Orthorhombic PbGe3SSeTe2 from first principles

PbGe3SSeTe2 was derived from Pb4SSeTe2 (Pmm2; itself made from Pb2SSe by substitution) by replacing 75% of the Pb by Ge in an ordered pattern.

PBE: plane-wave DFT (GPAW), gave the structure
SevenNet-l3i5: machine-learned potential, relaxed for itself

Computing times, on virtual CPUs of a shared server
Method | k-points | One run
PBE (GPAW) | 6×4×3 | 88 s on 2 CPUs
SevenNet-l3i5 | n/a | under 1 s on 1 CPU
One run is the wall time to compute the 8-atom cell from scratch, at fixed geometry with those k-points, plus any analysis of its bands, orbitals and charges, which differs between methods.

A machine-learned potential finds that this structure, once disturbed, distorts and gains at least 7 meV per atom. Spin-orbit coupling is left out of the properties listed below, though the crystal holds Pb and Te. The formation energy's elemental references include the S8 molecule.

The crystal is orthorhombic (Pmm2). Its primitive cell in POSCAR format:
PbGe3SSeTe2
1.0
4.117 0 0
0 5.9364 0
0 0 8.8045
S Se Te Ge Pb
1 1 2 3 1
Direct
0 0.5 0.461
0.5 0 0.7581
0 0.5 0.9827
0.5 0 0.2214
0 0 0.9991
0.5 0.5 0.2877
0.5 0.5 0.7677
0 0 0.5224

Band gap (eV): PBE gives 0.14
Formation energy (eV/atom): PBE gives −0.210, SevenNet-l3i5 gives −0.212
Volume per atom (Å³): PBE gives 26.90, SevenNet-l3i5 gives 27.51

The PBE gap is so narrow that the bands may be crossed or inverted.

At 0 K, SevenNet-l3i5 finds it unstable, with imaginary vibration at the zone centre (down to 116i cm⁻¹).